Relaxed structures: ZnF2

One point defect at a time was put into ZnF2: F vacancy; Zn vacancy; F interstitial. The perfect cell has 24 atoms. Its lattice was held, and the atoms relaxed.

A neutral F vacancy in ZnF2 (P42/mnm), 24-atom cell, relaxed in r2SCAN:
{"group": "Imm2", "cell": {"a": 6.652, "b": 12.508, "c": 6.652}, "sites": [["F", "2a", 0, 0, 0.3035], ["F", "2b", 0, 0.5, 0.303], ["F", "2b", 0, 0.5, 0.6965], ["F", "4d", 0, 0.2469, 0.304], ["F", "4d", 0, 0.2523, 0.6978], ["F", "8e", 0.1958, 0.1236, 0.9908], ["F", "8e", 0.1983, 0.3755, 0.0072], ["Zn", "2a", 0, 0, 0.998], ["Zn", "2b", 0, 0.5, 0.9988], ["Zn", "4d", 0, 0.1229, 0.5063], ["Zn", "4d", 0, 0.2501, 0.0013], ["Zn", "4d", 0, 0.3747, 0.4969]]}

A neutral F vacancy in ZnF2 (P42/mnm), 24-atom cell, relaxed in PBE:
{"group": "Imm2", "cell": {"a": 6.79, "b": 12.699, "c": 6.79}, "sites": [["F", "2a", 0, 0, 0.3173], ["F", "2b", 0, 0.5, 0.3027], ["F", "2b", 0, 0.5, 0.6967], ["F", "4d", 0, 0.2505, 0.3006], ["F", "4d", 0, 0.2535, 0.6958], ["F", "8e", 0.194, 0.1228, 0.9915], ["F", "8e", 0.1992, 0.3757, 0.0067], ["Zn", "2a", 0, 0, 0.0157], ["Zn", "2b", 0, 0.5, 0.9991], ["Zn", "4d", 0, 0.1293, 0.4989], ["Zn", "4d", 0, 0.2505, 0.9981], ["Zn", "4d", 0, 0.3764, 0.4966]]}

A neutral Zn vacancy in ZnF2 (P42/mnm), 24-atom cell, spin-polarized, relaxed in r2SCAN:
{"group": "Immm", "cell": {"a": 6.652, "b": 6.652, "c": 12.508}, "sites": [["F", "4e", 0.195, 0, 0], ["F", "4f", 0.1864, 0, 0.5], ["F", "8l", 0, 0.2829, 0.1385], ["F", "8l", 0, 0.3089, 0.3719], ["F", "8m", 0.1973, 0, 0.2558], ["Zn", "2b", 0, 0.5, 0.5], ["Zn", "4i", 0, 0, 0.1268], ["Zn", "4i", 0, 0, 0.3787], ["Zn", "4j", 0, 0.5, 0.2424]]}

A neutral Zn vacancy in ZnF2 (P42/mnm), 24-atom cell, spin-polarized, relaxed in PBE:
{"group": "Immm", "cell": {"a": 6.79, "b": 6.79, "c": 12.699}, "sites": [["F", "4e", 0.1945, 0, 0], ["F", "4f", 0.1837, 0, 0.5], ["F", "8l", 0, 0.2824, 0.1391], ["F", "8l", 0, 0.3105, 0.3723], ["F", "8m", 0.1967, 0, 0.2572], ["Zn", "2b", 0, 0.5, 0.5], ["Zn", "4i", 0, 0, 0.1269], ["Zn", "4i", 0, 0, 0.3784], ["Zn", "4j", 0, 0.5, 0.2421]]}

A neutral F interstitial in ZnF2 (P42/mnm), 24-atom cell, spin-polarized, relaxed in r2SCAN:
25
Lattice="0 -4.7033 4.7033 0 -4.7033 -4.7033 6.2538 4.7033 0" pbc="T T T"
F 4.777 -0.798 -3.775
F 3.27 -3.028 -3.41
Zn 1.626 -2.314 -2.389
Zn 4.764 -2.229 -2.36
F 3.17 -1.318 -1.463
F 0.106 -6.111 -1.442
F 1.626 -3.735 -0.968
F 4.643 -3.699 -0.962
F 4.862 0.961 -1.005
Zn 3.271 0.153 -0.079
Zn 0.082 -4.665 0.012
Zn 3.17 -4.715 -0.038
F 1.142 -1.543 0.395
F 4.728 -0.927 0.798
F 1.626 -5.589 0.887
F 0.082 -7.943 1.317
F 3.146 -3.26 1.406
F 2.11 -0.394 1.545
F 0.003 -3.404 1.576
Zn 4.742 -2.344 2.229
Zn 1.626 -2.357 2.357
F 6.236 -1.294 3.029
F 3.249 -1.577 3.404
F 1.626 -3.793 3.793
Zn 6.235 0.079 4.55

A neutral F interstitial in ZnF2 (P42/mnm), 24-atom cell, spin-polarized, relaxed in PBE:
25
Lattice="0 -4.8014 4.8014 0 -4.8014 -4.8014 6.3494 4.8014 0" pbc="T T T"
F 4.824 -0.807 -3.857
F 3.314 -3.099 -3.46
Zn 1.651 -2.358 -2.443
Zn 4.838 -2.28 -2.42
F 0.105 -6.242 -1.491
F 3.22 -1.362 -1.492
F 1.651 -3.815 -0.986
F 4.727 -3.785 -0.979
F 4.924 0.979 -1.016
Zn 3.326 0.142 -0.086
Zn 0.086 -4.757 0.001
Zn 3.216 -4.802 -0.044
F 1.106 -1.551 0.423
F 4.827 -0.945 0.807
F 1.651 -5.697 0.895
F 0.082 -8.111 1.362
F 3.197 -3.311 1.441
F 2.195 -0.422 1.55
F 0.005 -3.468 1.602
Zn 4.813 -2.381 2.28
Zn 1.651 -2.41 2.41
F 6.337 -1.341 3.099
F 3.296 -1.602 3.468
F 1.651 -3.878 3.878
Zn 6.325 0.085 4.66
